Relaxed structures: Ca5AsP7

In Ca5AsP7, every Ca atom was replaced by Mg, Sr or Ba. Each began in the structure of Ca5AsP7, and the atoms and the lattice relaxed within its symmetry.

Mg5AsP7 (Cm), relaxed in PBEsol:
{"group": "Cm", "cell": {"a": 6.427, "b": 11.068, "c": 7.035, "beta": 107.65}, "sites": [["As", "2a", 0.2467, 0, 0.745], ["Mg", "2a", 0.4937, 0.5, 0.0068], ["Mg", "4b", 0.0043, 0.3289, 0.001], ["Mg", "4b", 0.4961, 0.3303, 0.4962], ["P", "2a", 0.0624, 0.5, 0.6677], ["P", "2a", 0.2441, 0.5, 0.2547], ["P", "2a", 0.447, 0, 0.3318], ["P", "4b", 0.245, 0.336, 0.7454], ["P", "4b", 0.2577, 0.1623, 0.2544]]}

Sr5AsP7 (Cm), relaxed in PBEsol:
{"group": "Cm", "cell": {"a": 7.213, "b": 12.364, "c": 7.774, "beta": 108.02}, "sites": [["As", "2a", 0.2789, 0, 0.7413], ["P", "2a", 0.0588, 0.5, 0.6596], ["P", "2a", 0.2127, 0.5, 0.259], ["P", "2a", 0.4491, 0, 0.3381], ["P", "4b", 0.2268, 0.3514, 0.7356], ["P", "4b", 0.2752, 0.1474, 0.2648], ["Sr", "2a", 0.4982, 0.5, 0.0019], ["Sr", "4b", 0.0028, 0.3223, 0.002], ["Sr", "4b", 0.4963, 0.333, 0.4977]]}

Ba5AsP7 (Cm), relaxed in PBEsol:
{"group": "Cm", "cell": {"a": 7.573, "b": 12.937, "c": 8.121, "beta": 107.83}, "sites": [["As", "2a", 0.2904, 0, 0.7412], ["Ba", "2a", 0.0048, 0, 0.9942], ["Ba", "4b", 0.0057, 0.3218, 0.0046], ["Ba", "4b", 0.4955, 0.3336, 0.4974], ["P", "2a", 0.0577, 0.5, 0.6575], ["P", "2a", 0.1994, 0.5, 0.2637], ["P", "2a", 0.4474, 0, 0.3405], ["P", "4b", 0.217, 0.3577, 0.7293], ["P", "4b", 0.282, 0.1411, 0.2702]]}

Ba5AsP7 (Cm), held on the lattice of Ca5AsP7, relaxed in r2SCAN:
{"group": "Cm", "cell": {"a": 6.955, "b": 11.933, "c": 7.512, "beta": 108.11}, "sites": [["As", "2a", 0.2893, 0, 0.7705], ["Ba", "2a", 0.4959, 0.5, 0.0038], ["Ba", "4b", 0.0027, 0.3015, 0.0013], ["Ba", "4b", 0.496, 0.3447, 0.4964], ["P", "2a", 0.049, 0.5, 0.6551], ["P", "2a", 0.2035, 0.5, 0.2323], ["P", "2a", 0.4587, 0, 0.3414], ["P", "4b", 0.2125, 0.3511, 0.7222], ["P", "4b", 0.2905, 0.1473, 0.2785]]}

Ba5AsP7 (Cm), held on the lattice of Ca5AsP7, relaxed in PBEsol:
{"group": "Cm", "cell": {"a": 6.885, "b": 11.814, "c": 7.42, "beta": 108.03}, "sites": [["As", "2a", 0.2873, 0, 0.7767], ["Ba", "2a", 0.4962, 0.5, 0.004], ["Ba", "4b", 0.0023, 0.2994, 0.0014], ["Ba", "4b", 0.4949, 0.3475, 0.4957], ["P", "2a", 0.0474, 0.5, 0.6559], ["P", "2a", 0.2052, 0.5, 0.2244], ["P", "2a", 0.4616, 0, 0.3401], ["P", "4b", 0.2113, 0.3489, 0.7209], ["P", "4b", 0.2926, 0.1492, 0.2815]]}
